Computed properties of Zr2TiNi2Si3 (Cmc21)

Zr2TiNi2Si3 was modelled from Zr3Co2Si3 (Cmcm) by replacing 33.3% of the Zr by Ti in an ordered pattern, then replacing Co by Ni.

The geometry is from r2SCAN (our DFT code, 500 eV cutoff) under symmetry constraints. Values from the hybrid HSE06 (our DFT code) and PBEsol (our DFT code) follow a separate relaxation.

Computing times, on virtual CPUs of a shared AMD EPYC server
Method | k-points | One run
r2SCAN (our DFT code) | 10×10×3 | 2.3 min on 2 CPUs
r2SCAN (VASP) | 10×10×3 | not given
PBEsol (our DFT code) | 10×10×3 | 2.7 min on 1 CPU
r2SCAN+rVV10 (our DFT code) | 10×10×3 | 1.8 min on 2 CPUs
HSE06 (our DFT code) | 10×10×3 | 87 s on 16 CPUs
One run is the wall time to compute the 16-atom cell from scratch, at fixed geometry with those k-points, plus any analysis of its bands, orbitals and charges, which differs between methods.

The properties listed below are for a state with no moment on Ni. HSE06 tends to make a metal's bands too wide and its moments too large, so a GGA is often nearer to measurement. The density of states is a broadened average over interpolated bands, and can be 20% or more from the value at the Fermi level itself.

The crystal is orthorhombic (Cmc21). Its primitive cell in extended XYZ format, in Å:
16
Lattice="5.2948 -0.0134 0 -3.9619 -3.5126 0 0 0 -12.7784" pbc="T T T"
Si -2.518 -2.967 -3.12
Si 3.851 -0.559 -9.509
Si 4.329 -0.379 -0.542
Si -2.906 -3.113 -12.302
Si -2.996 -3.147 -6.931
Si 4.239 -0.413 -5.913
Ni 2.689 -0.998 -7.491
Ni -1.409 -2.548 -5.315
Ni -1.357 -2.528 -1.102
Ni 2.742 -0.978 -11.704
Zr 4.025 -0.494 -3.188
Zr -2.692 -3.032 -9.577
Zr 0.027 -2.005 -11.275
Zr 1.306 -1.521 -4.886
Ti 1.34 -1.509 -1.491
Ti -0.007 -2.017 -7.88

Property | r2SCAN | HSE06 | PBEsol
Formation energy (eV/atom) | −0.897 | −0.930 | −0.940
Volume per atom (Å³) | 14.90 | 14.79 | 14.65
Density of states within 0.4 eV of E_F (states/eV per atom) | 0.55 | 0.37 | 0.60

It has no band gap in r2SCAN, and the states at the Fermi level are mainly Zr d, Ti d and Ni d. It has none in HSE06 either.

At 0 K, the machine-learned potential MACE-MPA-0 finds no imaginary vibration in a supercell of 64 atoms.